Cubic PtCuAgSb from first principles

PtCuAgSb was built from PtPdAgSb (F-43m) by replacing Pd by Cu.

We optimised the atoms and lattice with plane-wave r2SCAN in our DFT code, keeping the symmetry. For comparison we relaxed it with the hybrid HSE06 (our DFT code), PBEsol (our DFT code) and the hybrid HISS+SOC (our DFT code).

Computing times, on virtual CPUs of a shared AMD EPYC server
Method | k-points | One run
r2SCAN (our DFT code) | 10×10×10 | 38 s on 1 CPU
r2SCAN (GPAW) | 10×10×10 | not given
PBEsol (our DFT code) | 10×10×10 | 33 s on 1 CPU
LAK (VASP) | 10×10×10 | not given
HSE06 (our DFT code) | 8×8×8 | 67 s on 4 CPUs
HISS+SOC (our DFT code) | 8×8×8 | 3 min on 16 CPUs
RPA@r2SCAN (VASP) | n/a | not given
One run is the wall time to compute the 4-atom cell from scratch, at fixed geometry with those k-points, plus any analysis of its bands, orbitals and charges, which differs between methods. The RPA's time for a cell covers about twenty starts of its program, on the primitive cell and several k-meshes, which count as one run.

A machine-learned potential finds that this structure, once disturbed, distorts and gains at least 49 meV per atom. The Fermi velocity is from interpolated bands, which at times puts it 10 to 20% too low. HSE06 tends to make a metal's bands too wide and its moments too large, so a GGA is often nearer to measurement. HISS+SOC tends to make a metal's bands too wide and its moments too large, so a GGA is often nearer to measurement. HISS is a doubly range-separated hybrid on PBE, with exact exchange only at middle range. The density of states is a broadened average over interpolated bands, and can be 20% or more from the value at the Fermi level itself.

data_PtCuAgSb
_symmetry_space_group_name_H-M 'F-43m'
_symmetry_Int_Tables_number 216
_cell_length_a 6.471
_cell_length_b 6.471
_cell_length_c 6.471
_cell_angle_alpha 90
_cell_angle_beta 90
_cell_angle_gamma 90
loop_
_atom_site_label
_atom_site_fract_x
_atom_site_fract_y
_atom_site_fract_z
Cu1 0 0 0
Ag1 0.25 0.25 0.25
Sb1 0.25 0.25 0.75
Pt1 0 0 0.5

Property | r2SCAN | HSE06 | PBEsol | HISS+SOC
Formation energy (eV/atom) | 0.003 | −0.136 | −0.017 | n/a
Volume per atom (Å³) | 16.93 | 16.96 | 16.56 | 16.78
Density of states at E_F (states/eV per atom) | 0.31 | 0.25 | 0.31 | 0.23
Highest phonon at Γ (cm⁻¹) | 132 | 136 | 141 | n/a
Mean Fermi velocity (10⁵ m/s) | 7.2 | 9.4 | 6.9 | 10.3

It has no band gap in r2SCAN. It has none in HSE06 or HISS+SOC either.

At 0 K, r2SCAN finds no imaginary vibration at the zone centre, though PBEsol finds it unstable against strain. The RPA's numerical error is about 5 meV per atom in a crystal with a clear gap and 15 in one without, or at times three times that, so it doesn't resolve smaller differences. In RPA@r2SCAN (VASP), at the r2SCAN geometry, this crystal's formation energy from the elements is −0.047 eV/atom.